Hexagonal AuCuV2S4 from first principles

The starting structure is that of CuAlO2 (P6_3/mmc), with O replaced by S and Al replaced by V and half of the Cu replaced by Au in one ordered arrangement.

Method
PBE: plane-wave DFT (Quantum ESPRESSO), gave the structure
PET-OMat-S: machine-learned potential, relaxed for itself

Computing times, on virtual CPUs of a shared server
Method | k-points | One run
PBE (Quantum ESPRESSO) | 14×14×3 | 2.3 min on 8 CPUs
PET-OMat-S | n/a | under 1 s on 1 CPU
One run is the wall time to compute the 8-atom cell from scratch, at fixed geometry with those k-points, plus any analysis of its bands, orbitals and charges, which differs between methods.

A machine-learned potential finds that this structure, once disturbed, distorts and gains at least 38 meV per atom. The density of states is a broadened average over interpolated bands, and can be 20% or more from the value at the Fermi level itself. The formation energy's elemental references include the S8 molecule.

Structure
The crystal is hexagonal (P-6m2). Its primitive cell in POSCAR format:
AuCuV2S4
1.0
3.2144 0 0
-1.6072 2.7837 0
0 0 14.9044
S V Cu Au
4 2 1 1
Direct
0.3333 0.6667 0.1593
0.6667 0.3333 0.6459
0.3333 0.6667 0.8407
0.6667 0.3333 0.3541
0 0 0.744
0 0 0.256
0.6667 0.3333 0.5
0.3333 0.6667 0

Properties
Property | Method and value
Formation energy (eV/atom) | PBE gives −0.614, PET-OMat-S gives −0.613
Volume per atom (Å³) | PBE gives 16.67, PET-OMat-S gives 16.65
Bulk modulus (GPa) | PET-OMat-S gives 89
Density of states at E_F (states/eV per atom) | PBE gives 0.48

It has no band gap in PBE, and the states at the Fermi level are mainly V d.

Stability
At 0 K, PET-OMat-S finds it unstable, with imaginary vibration in a supercell of 32 atoms (down to 119i cm⁻¹).